Relaxed structures: Zn2InAl3O8

In Zn2InAl3O8, one Zn atom in 4 (site 2 of 2) was replaced by Li, Cu or Au. All runs used one cell of 28 atoms, in which the atoms and the lattice relaxed.

Li substituting for Zn (site 2 of 2) in Zn2InAl3O8 (Cm), 1 in 4, spin-polarized, relaxed in PBE:
28
Lattice="-0.0001 6.3326 0.0004 -0.6165 3.1667 5.4896 8.5899 -1.5832 0.0234" pbc="T T T"
Al 0.097 0 0.006
Al 0.124 3.168 0.021
O 3.066 0.005 0.32
O 3.092 3.16 0.328
Zn 5.647 -0.02 0.615
Zn 5.644 3.187 0.612
O 7.613 0.004 0.712
O 7.614 3.163 0.705
O 0.95 3.168 1.764
O 0.926 6.33 1.771
Al 2.853 3.164 2.145
Al 2.838 6.334 2.139
O 4.74 3.174 2.374
O 4.729 6.325 2.367
In -0.194 1.596 2.773
In -0.206 4.737 2.769
O 2.651 1.582 3.072
O 2.642 4.749 3.084
Li 5.345 1.582 3.395
Zn 5.322 4.754 3.37
O 7.286 1.581 3.784
O 7.259 4.751 3.78
O 0.589 4.772 4.853
Al 2.478 4.751 4.916
O 0.606 7.892 4.851
Al 2.522 7.915 4.913
O 4.416 4.747 5.11
O 4.412 7.919 5.098

Cu substituting for Zn (site 2 of 2) in Zn2InAl3O8 (Cm), 1 in 4, spin-polarized, relaxed in PBE:
28
Lattice="-0.0016 6.34 0.0006 -0.6098 3.1706 5.4986 8.6448 -1.5872 0.0413" pbc="T T T"
Al 0.122 -0.002 0.031
Al 0.12 3.17 0.028
O 3.086 -0.005 0.329
O 3.097 3.174 0.336
Zn 5.703 0 0.604
Zn 5.698 3.17 0.606
O 7.673 -0.001 0.744
O 7.669 3.166 0.745
O 0.944 3.172 1.777
O 0.941 6.337 1.778
Al 2.842 3.169 2.144
Al 2.842 6.34 2.141
O 4.75 3.169 2.383
O 4.749 6.34 2.377
In -0.168 1.586 2.782
In -0.172 4.753 2.784
O 2.647 1.584 3.08
O 2.657 4.755 3.086
Cu 5.406 1.586 3.388
Zn 5.373 4.756 3.404
O 7.354 1.581 3.827
O 7.32 4.752 3.801
O 0.606 4.767 4.864
Al 2.526 4.757 4.936
O 0.602 7.912 4.863
Al 2.52 7.923 4.928
O 4.435 4.755 5.12
O 4.448 7.926 5.098

Au substituting for Zn (site 2 of 2) in Zn2InAl3O8 (Cm), 1 in 4, spin-polarized, relaxed in PBE:
28
Lattice="-0.0787 6.383 -0.0056 -0.592 3.1944 5.5163 8.7513 -1.7022 0.1409" pbc="T T T"
Al 0.06 3.125 0.064
Al 0.089 6.3 0.104
O 3.087 -0.049 0.331
O 3.052 3.153 0.328
Zn 5.736 3.167 0.587
Zn 5.767 -0.026 0.675
O 7.752 -0.151 0.895
O 7.709 3.033 0.904
O 0.899 3.148 1.81
O 0.904 6.322 1.811
Al 2.771 3.167 2.15
Al 2.86 6.336 2.169
O 4.628 3.308 2.32
O 4.697 6.263 2.367
In -0.195 7.888 2.813
In -0.157 4.735 2.852
O 2.67 1.564 3.092
O 2.576 4.751 3.128
Au 5.801 2.032 3.344
Zn 5.417 4.854 3.471
O 7.382 4.627 3.945
O 7.548 1.299 4.063
O 0.583 4.739 4.929
O 0.568 7.892 4.918
Al 2.499 7.936 4.943
Al 2.539 4.746 4.975
O 4.462 4.747 5.177
O 4.435 7.943 5.154
